Relaxed structures: CuAu2AsSe4

In CuAu2AsSe4, every Se atom was replaced by S or Te. Each began in the structure of CuAu2AsSe4, and the atoms and the lattice relaxed within its symmetry.

CuAu2AsSe4 (I-42m), relaxed in TM (VASP):
{"group": "I-42m", "cell": {"a": 5.564, "c": 12.24}, "sites": [["As", "2b", 0, 0, 0.5], ["Au", "4d", 0, 0.5, 0.25], ["Cu", "2a", 0, 0, 0], ["Se", "8i", 0.243, 0.243, 0.8839]]}

CuAu2AsSe4 (I-42m), relaxed in r2SCAN+SOC (our DFT code):
{"group": "I-42m", "cell": {"a": 5.678, "c": 11.955}, "sites": [["As", "2b", 0, 0, 0.5], ["Au", "4d", 0, 0.5, 0.25], ["Cu", "2a", 0, 0, 0], ["Se", "8i", 0.2425, 0.2425, 0.8824]]}

CuAu2AsS4 (I-42m), unstable to distortion according to a learned potential, relaxed in PBEsol (our DFT code):
{"group": "I-42m", "cell": {"a": 5.335, "c": 11.425}, "sites": [["As", "2b", 0, 0, 0.5], ["Au", "4d", 0, 0.5, 0.25], ["Cu", "2a", 0, 0, 0], ["S", "8i", 0.2445, 0.2445, 0.8853]]}

CuAu2AsS4 (I-42m), unstable to distortion according to a learned potential, relaxed in r2SCAN+SOC (our DFT code):
{"group": "I-42m", "cell": {"a": 5.334, "c": 11.602}, "sites": [["As", "2b", 0, 0, 0.5], ["Au", "4d", 0, 0.5, 0.25], ["Cu", "2a", 0, 0, 0], ["S", "8i", 0.2485, 0.2485, 0.3878]]}

CuAu2AsS4 (I-42m), unstable to distortion according to a learned potential, relaxed in HSE06 (our DFT code):
{"group": "I-42m", "cell": {"a": 5.397, "c": 11.496}, "sites": [["As", "2b", 0, 0, 0.5], ["Au", "4d", 0, 0.5, 0.25], ["Cu", "2a", 0, 0, 0], ["S", "8i", 0.2395, 0.2395, 0.3899]]}

CuAu2AsTe4 (I-42m), relaxed in PBEsol (our DFT code) (doubtful: two programs disagree under PBEsol):
{"group": "I-42m", "cell": {"a": 6.102, "c": 12.304}, "sites": [["As", "2b", 0, 0, 0.5], ["Au", "4d", 0, 0.5, 0.25], ["Cu", "2a", 0, 0, 0], ["Te", "8i", 0.236, 0.236, 0.8776]]}

CuAu2AsTe4 (I-42m), relaxed in TM (VASP):
{"group": "I-42m", "cell": {"a": 6.078, "c": 12.353}, "sites": [["As", "2b", 0, 0, 0.5], ["Au", "4d", 0, 0.5, 0.25], ["Cu", "2a", 0, 0, 0], ["Te", "8i", 0.2374, 0.2374, 0.8783]]}

CuAu2AsTe4 (I-42m), relaxed in r2SCAN+SOC (our DFT code):
{"group": "I-42m", "cell": {"a": 6.138, "c": 12.412}, "sites": [["As", "2b", 0, 0, 0.5], ["Au", "4d", 0, 0.5, 0.25], ["Cu", "2a", 0, 0, 0], ["Te", "8i", 0.2375, 0.2375, 0.8774]]}

CuAu2AsTe4 (I-42m), relaxed in HSE06 (our DFT code):
{"group": "I-42m", "cell": {"a": 6.136, "c": 12.46}, "sites": [["As", "2b", 0, 0, 0.5], ["Au", "4d", 0, 0.5, 0.25], ["Cu", "2a", 0, 0, 0], ["Te", "8i", 0.2461, 0.2461, 0.8789]]}

CuAu2AsS4 (I-42m), held on the lattice of CuAu2AsSe4, relaxed in r2SCAN (our DFT code):
{"group": "I-42m", "cell": {"a": 5.659, "c": 12.072}, "sites": [["As", "2b", 0, 0, 0.5], ["Au", "4d", 0, 0.5, 0.25], ["Cu", "2a", 0, 0, 0], ["S", "8i", 0.2423, 0.2423, 0.3887]]}

CuAu2AsS4 (I-42m), held on the lattice of CuAu2AsSe4, relaxed in PBEsol (our DFT code):
{"group": "I-42m", "cell": {"a": 5.661, "c": 11.826}, "sites": [["As", "2b", 0, 0, 0.5], ["Au", "4d", 0, 0.5, 0.25], ["Cu", "2a", 0, 0, 0], ["S", "8i", 0.2435, 0.2435, 0.8826]]}

CuAu2AsS4 (I-42m), held on the lattice of CuAu2AsSe4, relaxed in r2SCAN+SOC (our DFT code):
{"group": "I-42m", "cell": {"a": 5.681, "c": 11.943}, "sites": [["As", "2b", 0, 0, 0.5], ["Au", "4d", 0, 0.5, 0.25], ["Cu", "2a", 0, 0, 0], ["S", "8i", 0.2472, 0.2472, 0.3857]]}

CuAu2AsS4 (I-42m), held on the lattice of CuAu2AsSe4, relaxed in HSE06 (our DFT code):
{"group": "I-42m", "cell": {"a": 5.704, "c": 11.938}, "sites": [["As", "2b", 0, 0, 0.5], ["Au", "4d", 0, 0.5, 0.25], ["Cu", "2a", 0, 0, 0], ["S", "8i", 0.2302, 0.2302, 0.3904]]}
